Crystal record: MgTiPd2 (Fm-3m)

MgTiPd2 was built from MgHfPd2 (Fm-3m) by replacing Hf by Ti.

Method
Our DFT code relaxed the cell in r2SCAN, with our DFT code's soft PAW datasets, plane waves to 500 eV, Gaussian smearing of 0.1 eV. A copy was also relaxed with the hybrid HSE06 (our DFT code).

Computing times, on virtual CPUs of a shared AMD EPYC server
Method | k-points | One run
r2SCAN (our DFT code) | 10×10×10 | 18 s on 1 CPU
r2SCAN (VASP) | 10×10×10 | not given
rSCAN (VASP) | 10×10×10 | not given
HSE06 (our DFT code) | 8×8×8 | 20 s on 4 CPUs
PBEsol+DMFT (w2dynamics) | 16×16×16 | not given
One run is the wall time to compute the 4-atom cell from scratch, at fixed geometry with those k-points, plus any analysis of its bands, orbitals and charges, which differs between methods. DMFT's k-points and times are for primitive cells, which can have fewer atoms, and one run covers its bands and all the iterations of its loop.

The plasma energy is the unscreened one, from the bands' slopes on the Fermi surface, which was sampled on a fine grid of its own, and not on the k-mesh. It is not the plasmon's energy, which is shifted by transitions between bands. Among metals that have been measured, Drude fits to optical data mostly come within 10% of such values for simple and noble metals. They are up to about 40% lower for transition metals and their compounds, and lower still for strongly correlated ones. The product ρλ of resistivity and mean free path follows from the Fermi surface alone, which was sampled on a fine grid of its own, and not on the k-mesh. It assumes one mean free path λ for all electrons, and gives neither ρ nor λ by itself. The smaller it is, the less resistivity a thin film's or wire's surfaces add. As a guide to real films it is rough: among metals that have been measured, fits to resistivity against thickness match it for some, and are larger for most, at times tenfold. HSE06 tends to make a metal's bands too wide and its moments too large, so a GGA is often nearer to measurement.

Structure
data_MgTiPd2
_symmetry_space_group_name_H-M 'Fm-3m'
_symmetry_Int_Tables_number 225
_cell_length_a 6.301
_cell_length_b 6.301
_cell_length_c 6.301
_cell_angle_alpha 90
_cell_angle_beta 90
_cell_angle_gamma 90
loop_
_atom_site_label
_atom_site_fract_x
_atom_site_fract_y
_atom_site_fract_z
Mg1 0 0 0
Pd1 0.25 0.25 0.25
Ti1 0 0 0.5

Stability
At 0 K, r2SCAN finds no imaginary vibration at the zone centre, though PBEsol in our DFT code finds an imaginary vibration in a supercell of 500 atoms, which may only come from too few k-points.

Properties
Formation energy (eV/atom): r2SCAN gives −0.615, HSE06 gives −0.702
Volume per atom (Å³): r2SCAN gives 15.64, HSE06 gives 15.63
Drude plasma energy (mean over directions), in eV: r2SCAN gives 4.92
Resistivity times mean free path, ρλ (mean over directions), in 10⁻¹⁶ Ω m²: r2SCAN gives 9.04

It has no band gap in r2SCAN, and the states at the Fermi level are mainly Ti d and Pd d. It has none in HSE06 either. Dynamical mean-field theory (PBEsol+DMFT in w2dynamics; U = 5.1 eV and J = 0.7 eV on Pd d; U = 3.7 eV and J = 0.57 eV on Ti d) describes the paramagnet at 600 K. Such results depend on U and J. The paramagnet is a Fermi liquid. It has a mass enhancement of 1.3 and no large unscreened d moment.